Relaxed structures: C2H7N3O2

In C2H7N3O2, every O atom was replaced by S, Se or Te. Each began in the structure of C2H7N3O2, and the atoms and the lattice relaxed within its symmetry.

C2H7N3O2 (P-1), relaxed in r2SCAN+rVV10 (our DFT code):
{"group": "P-1", "cell": {"a": 4.235, "b": 6.265, "c": 8.393, "alpha": 106.45, "beta": 93.07, "gamma": 95.56}, "sites": [["C", "2i", 0.3972, 0.621, 0.3393], ["C", "2i", 0.4484, 0.1677, 0.691], ["H", "2i", 0.1488, 0.3208, 0.8688], ["H", "2i", 0.2332, 0.0628, 0.8764], ["H", "2i", 0.2482, 0.0928, 0.5986], ["H", "2i", 0.2954, 0.6649, 0.4602], ["H", "2i", 0.385, 0.9562, 0.3149], ["H", "2i", 0.4267, 0.4928, 0.6523], ["H", "2i", 0.4918, 0.7194, 0.0501], ["N", "2i", 0.0266, 0.3224, 0.2132], ["N", "2i", 0.1532, 0.5137, 0.2046], ["N", "2i", 0.3248, 0.2137, 0.8583], ["O", "2i", 0.102, 0.2386, 0.3275], ["O", "2i", 0.1902, 0.7874, 0.902]]}

C2H7N3S2 (P-1), relaxed in HSE06+D3 (VASP):
{"group": "P-1", "cell": {"a": 4.589, "b": 6.955, "c": 8.893, "alpha": 80.38, "beta": 86.93, "gamma": 82.22}, "sites": [["C", "2i", 0.3191, 0.4854, 0.3279], ["C", "2i", 0.4832, 0.2886, 0.3063], ["H", "2i", 0.1771, 0.6036, 0.8404], ["H", "2i", 0.2109, 0.841, 0.8359], ["H", "2i", 0.2111, 0.4665, 0.4416], ["H", "2i", 0.335, 0.18, 0.3013], ["H", "2i", 0.3751, 0.7665, 0.5973], ["H", "2i", 0.4535, 0.6742, 0.9298], ["H", "2i", 0.468, 0.5961, 0.3288], ["N", "2i", 0.0252, 0.2689, 0.785], ["N", "2i", 0.1049, 0.5568, 0.2124], ["N", "2i", 0.3278, 0.7035, 0.8343], ["S", "2i", 0.0269, 0.8684, 0.347], ["S", "2i", 0.2663, 0.1685, 0.9231]]}

C2H7N3S2 (P-1), relaxed in r2SCAN+rVV10 (our DFT code):
{"group": "P-1", "cell": {"a": 4.591, "b": 6.971, "c": 8.617, "alpha": 79.56, "beta": 85.42, "gamma": 81.95}, "sites": [["C", "2i", 0.3214, 0.4971, 0.3293], ["C", "2i", 0.4817, 0.298, 0.3099], ["H", "2i", 0.1696, 0.5935, 0.8423], ["H", "2i", 0.1958, 0.8326, 0.832], ["H", "2i", 0.2106, 0.4828, 0.4479], ["H", "2i", 0.3306, 0.1924, 0.3033], ["H", "2i", 0.3837, 0.7604, 0.5891], ["H", "2i", 0.4352, 0.6697, 0.9351], ["H", "2i", 0.4736, 0.6066, 0.3255], ["N", "2i", 0.0272, 0.2586, 0.7872], ["N", "2i", 0.1098, 0.5673, 0.2096], ["N", "2i", 0.3177, 0.6953, 0.8349], ["S", "2i", 0.0182, 0.8803, 0.3494], ["S", "2i", 0.2714, 0.1598, 0.9298]]}

C2H7N3Se2 (P-1), relaxed in HSE06+D3 (VASP):
{"group": "P-1", "cell": {"a": 4.725, "b": 7.204, "c": 9.013, "alpha": 78.96, "beta": 86.37, "gamma": 80.76}, "sites": [["C", "2i", 0.3148, 0.4956, 0.3263], ["C", "2i", 0.4806, 0.3043, 0.3079], ["H", "2i", 0.185, 0.5872, 0.834], ["H", "2i", 0.1898, 0.8214, 0.8159], ["H", "2i", 0.2093, 0.4772, 0.439], ["H", "2i", 0.3403, 0.2008, 0.2989], ["H", "2i", 0.391, 0.7534, 0.5926], ["H", "2i", 0.4282, 0.6715, 0.9242], ["H", "2i", 0.4553, 0.6038, 0.3244], ["N", "2i", 0.0292, 0.265, 0.7863], ["N", "2i", 0.1017, 0.5682, 0.213], ["N", "2i", 0.3193, 0.6891, 0.8259], ["Se", "2i", 0.0208, 0.8848, 0.3532], ["Se", "2i", 0.2929, 0.1513, 0.9417]]}

C2H7N3Se2 (P-1), relaxed in r2SCAN+rVV10 (our DFT code):
{"group": "P-1", "cell": {"a": 4.683, "b": 7.212, "c": 8.891, "alpha": 78.52, "beta": 85.04, "gamma": 80.68}, "sites": [["C", "2i", 0.3193, 0.5016, 0.3264], ["C", "2i", 0.4832, 0.3087, 0.3087], ["H", "2i", 0.1709, 0.583, 0.8349], ["H", "2i", 0.1792, 0.8175, 0.8181], ["H", "2i", 0.2087, 0.4863, 0.4414], ["H", "2i", 0.3396, 0.2072, 0.2988], ["H", "2i", 0.3912, 0.7513, 0.5904], ["H", "2i", 0.4132, 0.6644, 0.9284], ["H", "2i", 0.4639, 0.6089, 0.3219], ["N", "2i", 0.03, 0.26, 0.7867], ["N", "2i", 0.1079, 0.574, 0.2107], ["N", "2i", 0.3082, 0.6842, 0.828], ["Se", "2i", 0.0093, 0.89, 0.3559], ["Se", "2i", 0.2995, 0.1457, 0.9478]]}
